Relaxed structures: ZrMo2ReS8

In ZrMo2ReS8, every Zr atom was replaced by Ti, Sn or Hf. Each began in the structure of ZrMo2ReS8, and the atoms and the lattice relaxed within its symmetry.

TiMo2ReS8 (P3m1), held on the lattice of ZrMo2ReS8, spin-polarized, relaxed in PBE+D3(BJ) (GPAW):
{"group": "P3m1", "cell": {"a": 3.262, "c": 23.765}, "sites": [["Mo", "1a", 0, 0, 0.3727], ["Mo", "1b", "1/3", "2/3", 0.6262], ["Re", "1b", "1/3", "2/3", 0.1225], ["S", "1a", 0, 0, 0.06], ["S", "1a", 0, 0, 0.1843], ["S", "1a", 0, 0, 0.5619], ["S", "1a", 0, 0, 0.6908], ["S", "1b", "1/3", "2/3", 0.3084], ["S", "1b", "1/3", "2/3", 0.4373], ["S", "1b", "1/3", "2/3", 0.8149], ["S", "1b", "1/3", "2/3", 0.9427], ["Ti", "1a", 0, 0, 0.8782]]}
